Relaxed structures from a DFT study of Pt on Al's site in LaAlO3 (R-3c)

They can include metastable forms and reference structures, such as a clean host or a free molecule. Learned potentials proposed many of the starting structures, and made any amorphous part.

A periodic cell (Al15La16O48Pt, charge -3), relaxed in DD-RSH-CAM:
80
Lattice="-5.3688 3.0997 8.7405 -5.3688 -3.0997 -8.7405 0 -6.1993 8.7405" pbc="T T T"
La -5.369 -3.07 -5.65
Al -2.689 -1.556 -4.345
O -4.123 -2.227 -3.331
O -5.235 -4.701 -3.192
O -6.802 -2.466 -3.248
Al -5.333 -3.117 -2.197
O -5.441 -1.489 -1.154
O -3.91 -3.65 -1.082
La -7.926 -1.607 -1.117
La -5.341 -6.334 -1.02
O -6.601 -3.931 -1.035
La -2.731 -1.431 -1.039
O -6.818 -0.66 1.017
O -6.827 -5.585 1.053
O -4.11 -5.269 1.06
O -2.501 -3.157 1.114
La -5.358 -3.121 1.057
O -4.183 -0.96 1.118
O -7.873 -3.157 1.174
O -1.582 -0.649 1.177
O -5.229 -7.649 1.289
O -9.448 -1.015 1.4
Al -5.376 -6.147 2.216
Al -8.001 -1.568 2.248
Al -2.702 -1.563 2.203
O -5.554 -4.587 3.195
La -2.648 -4.639 3.223
La -8.063 -4.66 3.257
O -3.885 -2.493 3.292
O -6.543 -2.116 3.256
O -1.201 -2.149 3.284
La -5.362 0.04 3.278
O -2.871 0.016 3.311
O -8.145 0.061 3.266
O -6.659 -7.027 3.369
O -3.929 -6.736 3.352
O -9.195 -2.504 3.446
Al -5.354 -3.097 4.347
Al -10.721 -3.085 4.387
Al -2.703 1.555 4.393
O -1.478 -3.766 5.342
O -4.153 -4.097 5.403
O -6.82 -3.744 5.373
O -5.13 -1.598 5.444
La -2.648 -1.527 5.449
O -6.78 0.581 5.411
O -4.145 0.863 5.407
O -7.923 -6.216 5.532
La -5.371 -6.232 5.463
O -2.543 -6.244 5.539
O -9.528 -4.087 5.454
La -8.08 -1.537 5.498
Al -8.024 -4.591 6.534
Al -2.736 -4.587 6.515
Al -5.393 -0.098 6.532
O -8.223 -2.978 7.515
O -2.935 -2.928 7.475
O -6.616 -1.178 7.52
O -6.569 -5.237 7.601
O -3.99 -5.474 7.69
O -1.491 -4.988 7.708
La -5.362 -3.124 7.654
O -3.912 -0.55 7.654
O -9.123 -5.107 7.847
O -5.977 1.004 7.818
Pt -4.983 2.666 7.861
Al -5.383 -6.163 8.748
Al -8.024 -1.56 8.692
Al -2.701 -1.54 8.718
La -2.567 -4.718 9.79
O -6.828 -2.536 9.81
O -4.13 -2.204 9.77
La -5.333 0.109 9.834
La -8.141 -4.691 9.875
O -5.219 -4.683 9.889
Al -5.37 -3.093 10.86
O -5.512 -1.502 11.92
O -6.635 -3.959 12.035
O -3.953 -3.697 12.021
La -5.399 -3.081 14.004

A periodic cell (Al15La16O48Pt, charge -1), relaxed in DD-RSH-CAM:
80
Lattice="-5.3688 3.0997 8.7405 -5.3688 -3.0997 -8.7405 0 -6.1993 8.7405" pbc="T T T"
La -5.403 -3.076 -5.429
O -6.691 -2.432 -3.36
O -5.202 -4.645 -3.279
O -4.014 -2.232 -3.2
Al -5.361 -3.106 -2.179
O -6.728 -3.97 -1.175
La -8.057 -1.586 -1.116
La -2.701 -1.55 -1.11
O -5.565 -1.549 -1.1
La -5.39 -6.213 -1.012
O -4.033 -3.757 -1.012
Al -8.056 -4.639 0.014
Al -2.681 -4.614 0.013
Pt -10.735 -0.057 0.083
O -6.731 -5.496 1.024
O -2.357 -2.986 0.994
O -9.333 -1.145 0.959
O -4.024 -0.87 1.012
O -4.892 -7.258 1.104
La -5.376 -3.06 1.084
O -7.822 -3.14 1.15
O -6.7 -0.673 1.166
O -3.97 -4.982 1.329
O -1.39 -0.541 1.402
Al -8.043 -1.567 2.202
Al -2.696 -1.562 2.208
Al -5.337 -6.051 2.257
O -4.037 -2.485 3.149
O -8.38 0.055 3.137
O -6.708 -7.125 3.163
O -9.39 -2.459 3.233
La -5.361 -0.007 3.231
La -8.102 -4.655 3.29
O -5.673 -4.622 3.343
La -2.641 -4.634 3.316
O -2.914 -0.04 3.334
O -1.367 -2.25 3.4
O -6.717 -2.155 3.397
O -4.023 -6.731 3.485
Al -8.059 1.526 4.341
Al -5.37 -3.104 4.378
Al -0.001 -3.119 4.398
Al -2.684 1.535 4.366
O -6.752 0.417 5.118
O -7.819 -6.188 5.417
O -9.392 -3.996 5.405
O -4.009 -4.047 5.351
O -2.415 -6.267 5.532
La -5.361 -6.208 5.483
La -8.099 -1.586 5.457
O -5.066 -1.62 5.459
La -2.637 -1.559 5.471
O -3.99 0.857 5.525
O -1.332 -3.788 5.571
O -6.716 -3.716 5.598
Al -5.403 -0.119 6.444
Al -8.045 -4.653 6.557
Al -2.694 -4.649 6.562
O -5.849 1.368 7.205
O -9.322 -5.659 7.481
O -6.736 -1.051 7.473
O -4.051 -5.53 7.551
O -2.919 -3.06 7.624
O -6.701 -5.304 7.724
O -8.326 -3.142 7.734
La -5.378 -3.113 7.665
O -1.428 -5.195 7.824
O -4.049 -0.628 7.764
Al -5.37 -6.194 8.734
La -8.041 -4.629 9.824
O -5.172 -4.642 9.832
O -6.707 -2.421 9.758
La -5.334 -0.034 9.824
La -2.684 -4.616 9.86
O -4.031 -2.218 9.922
Al -5.378 -3.102 10.934
O -6.724 -3.979 11.924
O -5.538 -1.549 12.014
O -4.03 -3.773 12.096
La -5.352 -3.177 14.243
